Relaxed structures: In5P4As

One point defect at a time was put into In5P4As: P vacancy (site 4 of 4); In vacancy (site 3 of 5); In interstitial. The perfect cell has 30 atoms. Its lattice was held, and the atoms relaxed.

In5P4As (Cm), relaxed in PBE:
{"group": "Cm", "cell": {"a": 7.355, "b": 4.246, "c": 17.499, "beta": 98.05}, "sites": [["As", "2a", 0.1498, 0.5, 0.9493], ["In", "2a", 0.0016, 0, 0.0048], ["In", "2a", 0.0984, 0.5, 0.7954], ["In", "2a", 0.1993, 0, 0.5977], ["In", "2a", 0.2999, 0.5, 0.4], ["In", "2a", 0.4008, 0, 0.2023], ["P", "2a", 0.0512, 0, 0.1536], ["P", "2a", 0.2488, 0, 0.7467], ["P", "2a", 0.3498, 0.5, 0.549], ["P", "2a", 0.4504, 0, 0.3513]]}

A neutral P vacancy (site 4 of 4) in In5P4As (Cm), 30-atom cell, spin-polarized, relaxed in PBE:
29
Lattice="0 -7.355 0 -6.3696 -3.6775 0 2.1232 -1.2258 -17.326" pbc="T T T"
As -4.24 -9.788 -16.385
As -2.136 -6.144 -16.385
As 0.014 -2.46 -16.315
In -4.202 -9.67 -13.68
In -2.219 -6.236 -13.68
In 0.253 -2.598 -13.578
P 0.028 -7.366 -12.958
P -2.1 -3.697 -12.958
In -4.282 -7.335 -10.628
In -0.021 -7.336 -10.393
In -2.15 -3.668 -10.393
P -2.183 -8.546 -9.6
P -4.272 -4.927 -9.583
P 0.007 -4.869 -9.583
In -2.159 -8.56 -6.991
In -4.258 -4.93 -6.98
In 0.017 -4.88 -6.98
P -4.256 -9.821 -6.119
P -2.115 -6.114 -6.119
P -0.026 -2.436 -6.108
In -4.254 -9.807 -3.512
In -2.127 -6.123 -3.512
In -0.013 -2.444 -3.497
P -4.247 -7.354 -2.651
P -0.007 -7.343 -2.634
P -2.137 -3.677 -2.634
In -4.233 -7.363 -0.044
In -2.115 -3.654 -0.028
In -0.017 -0.019 -0.028

A neutral In vacancy (site 3 of 5) in In5P4As (Cm), 30-atom cell, spin-polarized, relaxed in PBE:
29
Lattice="0 -7.355 0 -6.3696 -3.6775 0 2.1232 -1.2258 -17.326" pbc="T T T"
As -2.119 -6.132 -16.451
As -4.244 -9.804 -16.44
As -0.001 -2.455 -16.44
In -4.245 -9.805 -13.741
In -2.122 -6.13 -13.75
In -0.001 -2.453 -13.741
P 0.008 -7.36 -12.898
P -4.244 -7.345 -12.897
P -2.131 -3.685 -12.897
In 0.052 -7.385 -10.264
In -4.248 -7.289 -10.261
In -2.181 -3.709 -10.261
P -2.125 -8.58 -9.51
P -0.001 -4.902 -9.51
P -4.25 -4.901 -9.293
In -2.123 -8.572 -6.906
In -0.008 -4.908 -6.906
P -4.244 -9.897 -6.172
P -2.216 -6.075 -6.174
P 0.08 -2.408 -6.172
In -4.244 -9.822 -3.606
In -2.131 -6.125 -3.611
In 0.015 -2.446 -3.606
P -4.243 -7.36 -2.703
P 0.001 -7.356 -2.697
P -2.117 -3.678 -2.703
In -4.245 -7.361 -0.122
In -0.004 -7.353 -0.115
In -2.118 -3.676 -0.122

A neutral In interstitial in In5P4As (Cm), 30-atom cell, relaxed in PBE:
31
Lattice="0 -7.355 0 -6.3696 -3.6775 0 2.1232 -1.2258 -17.326" pbc="T T T"
As -4.242 -9.795 -16.465
As -2.11 -6.137 -16.46
As -0.008 -2.461 -16.465
In -4.248 -4.903 -14.795
In -4.246 -9.491 -13.662
In -1.856 -6.284 -13.654
In -0.273 -2.61 -13.662
P 0.201 -7.471 -12.837
P -4.249 -7.121 -12.827
P -2.327 -3.792 -12.827
In 0.014 -7.363 -10.26
In -4.248 -7.335 -10.245
In -2.141 -3.685 -10.245
P -2.121 -8.577 -9.5
P -0.003 -4.907 -9.5
P -4.252 -4.9 -9.43
In -2.114 -8.578 -6.929
In -4.252 -4.9 -6.883
In 0.002 -4.913 -6.929
P -4.233 -9.792 -6.123
P -2.125 -6.128 -6.125
P -0.006 -2.471 -6.123
In -4.206 -9.775 -3.569
In -2.162 -6.107 -3.569
In -0.007 -2.503 -3.569
P 0.002 -7.356 -2.924
P -4.249 -7.351 -2.699
P -2.128 -3.677 -2.699
In 0.005 -7.358 -0.413
In -4.24 -7.353 -0.138
In -2.122 -3.684 -0.138
